Relaxed structures: ScTiIr

Films of ScTiIr with (10-10) faces were cut to different thicknesses. Each has the bulk's composition, and bare surfaces. Indices refer to the conventional cell of the ordered crystal (P-62m). The in-plane lattice was held at the bulk's, and all atoms relaxed.

ScTiIr (P-62m), relaxed in PBEsol:
{"group": "P-62m", "cell": {"a": 6.504, "c": 4.331}, "sites": [["Ir", "1b", 0, 0, 0.5], ["Ir", "2c", "1/3", "2/3", 0], ["Sc", "3g", 0, 0.5756, 0.5], ["Ti", "3f", 0, 0.2502, 0]]}

ScTiIr (P-62m), relaxed in r2SCAN+SOC:
{"group": "P-62m", "cell": {"a": 6.56, "c": 4.358}, "sites": [["Ir", "1a", 0, 0, 0], ["Ir", "2d", "1/3", "2/3", 0.5], ["Sc", "3f", 0, 0.5768, 0], ["Ti", "3g", 0, 0.2516, 0.5]]}

The (10-10) surface of ScTiIr (P-62m), 3.8 Å film, relaxed in r2SCAN:
6
Lattice="6.5516 0 0 0 4.3768 0 0 0 15.8165" pbc="T T F"
Ti 5.136 2.188 6.241
Sc 1.8 0 7.356
Ir 0.185 2.188 7.943
Ir 3.461 2.188 7.874
Sc 5.076 0 8.461
Ti 1.86 2.188 9.575

The (10-10) surface of ScTiIr (P-62m), 3.8 Å film, relaxed in PBEsol:
6
Lattice="6.5045 0 0 0 4.3316 0 0 0 15.8165" pbc="T T F"
Ti 5.156 2.166 6.237
Sc 1.739 0 7.364
Ir 3.427 2.166 7.814
Ir 0.175 2.166 8.002
Sc 4.991 0 8.453
Ti 1.903 2.166 9.58

The (10-10) surface of ScTiIr (P-62m), 3.8 Å film, relaxed in r2SCAN+SOC:
6
Lattice="6.5608 0 0 0 4.3582 0 0 0 15.8165" pbc="T T F"
Ti 5.137 2.179 6.238
Sc 1.808 0 7.351
Ir 0.186 2.179 7.937
Ir 3.466 2.179 7.88
Sc 5.088 0 8.466
Ti 1.857 2.179 9.579

The (10-10) surface of ScTiIr (P-62m), 9.4 Å film, relaxed in r2SCAN:
15
Lattice="6.5516 0 0 0 4.3768 0 0 0 21.4554" pbc="T T F"
Ti 5.645 2.188 6.531
Ir 3.231 2.188 7.149
Sc 1.363 0 7.444
Sc 4.612 0 8.296
Ir 0.047 2.188 8.744
Ti 2.489 2.188 9.341
Sc 0.528 0 10.728
Ir 3.36 0 10.728
Ti 5.064 2.188 10.728
Ti 2.489 2.188 12.115
Ir 0.047 2.188 12.711
Sc 4.612 0 13.159
Sc 1.363 0 14.011
Ir 3.231 2.188 14.307
Ti 5.645 2.188 14.924

The (10-10) surface of ScTiIr (P-62m), 9.4 Å film, relaxed in PBEsol:
15
Lattice="6.5045 0 0 0 4.3316 0 0 0 21.4554" pbc="T T F"
Ti 5.622 2.166 6.543
Ir 3.231 2.166 7.165
Sc 1.374 0 7.465
Sc 4.582 0 8.306
Ir 0.031 2.166 8.76
Ti 2.463 2.166 9.351
Sc 0.503 0 10.728
Ir 3.312 0 10.728
Ti 4.988 2.166 10.728
Ti 2.463 2.166 12.105
Ir 0.031 2.166 12.695
Sc 4.582 0 13.149
Sc 1.374 0 13.99
Ir 3.231 2.166 14.291
Ti 5.622 2.166 14.913

The (10-10) surface of ScTiIr (P-62m), 9.4 Å film, relaxed in r2SCAN+SOC:
15
Lattice="6.5608 0 0 0 4.3582 0 0 0 21.4554" pbc="T T F"
Ti 5.643 2.179 6.526
Ir 3.234 2.179 7.136
Sc 1.37 0 7.442
Sc 4.619 0 8.294
Ir 0.047 2.179 8.739
Ti 2.495 2.179 9.337
Sc 0.536 0 10.728
Ir 3.365 0 10.728
Ti 5.071 2.179 10.728
Ti 2.495 2.179 12.118
Ir 0.047 2.179 12.716
Sc 4.619 0 13.161
Sc 1.37 0 14.014
Ir 3.234 2.179 14.32
Ti 5.643 2.179 14.929

The (10-10) surface of ScTiIr (P-62m), 15.0 Å film, relaxed in r2SCAN:
24
Lattice="6.5516 0 0 0 4.3768 0 0 0 27.0942" pbc="T T F"
Ti 5.588 2.188 6.491
Ir 3.208 2.188 7.195
Sc 1.332 0 7.415
Sc 4.569 0 8.279
Ir 0.029 2.188 8.678
Ti 2.423 2.188 9.389
Ti 5.009 2.188 10.634
Sc 0.523 0 10.718
Ir 3.343 0 10.763
Ti 2.524 2.188 12.174
Ir 0.042 2.188 12.553
Sc 4.738 0 13.094
Sc 1.462 0 14
Ir 3.318 2.188 14.541
Ti 5.799 2.188 14.92
Ir 0.068 0 16.331
Sc 3.799 0 16.376
Ti 1.733 2.188 16.46
Ti 5.699 2.188 17.705
Ir 3.305 2.188 18.417
Sc 1.293 0 18.815
Sc 4.608 0 19.68
Ir 6.484 2.188 19.9
Ti 2.312 2.188 20.603

The (10-10) surface of ScTiIr (P-62m), 15.0 Å film, relaxed in PBEsol:
24
Lattice="6.5045 0 0 0 4.3316 0 0 0 27.0942" pbc="T T F"
Ti 5.567 2.166 6.518
Ir 3.217 2.166 7.24
Sc 1.354 0 7.449
Sc 4.548 0 8.313
Ir 0.023 2.166 8.703
Ti 2.403 2.166 9.43
Ti 4.945 2.166 10.642
Sc 0.507 0 10.731
Ir 3.308 0 10.797
Ti 2.497 2.166 12.186
Ir 0.023 2.166 12.543
Sc 4.697 0 13.107
Sc 1.444 0 13.987
Ir 3.276 2.166 14.551
Ti 5.75 2.166 14.909
Ir 0.055 0 16.297
Sc 3.759 0 16.363
Ti 1.693 2.166 16.452
Ti 5.655 2.166 17.664
Ir 3.275 2.166 18.391
Sc 1.295 0 18.781
Sc 4.606 0 19.646
Ir 6.469 2.166 19.854
Ti 2.315 2.166 20.577

The (10-10) surface of ScTiIr (P-62m), 15.0 Å film, relaxed in r2SCAN+SOC:
24
Lattice="6.5608 0 0 0 4.3582 0 0 0 27.0942" pbc="T T F"
Ti 5.586 2.179 6.484
Ir 3.208 2.179 7.17
Sc 1.338 0 7.412
Sc 4.574 0 8.274
Ir 0.022 2.179 8.674
Ti 2.429 2.179 9.373
Ti 5.015 2.179 10.638
Sc 0.53 0 10.716
Ir 3.346 0 10.754
Ti 2.531 2.179 12.17
Ir 0.05 2.179 12.555
Sc 4.746 0 13.097
Sc 1.465 0 13.998
Ir 3.33 2.179 14.539
Ti 5.811 2.179 14.925
Ir 0.066 0 16.34
Sc 3.81 0 16.379
Ti 1.735 2.179 16.456
Ti 5.71 2.179 17.721
Ir 3.302 2.179 18.421
Sc 1.294 0 18.82
Sc 4.618 0 19.682
Ir 6.488 2.179 19.924
Ti 2.306 2.179 20.611
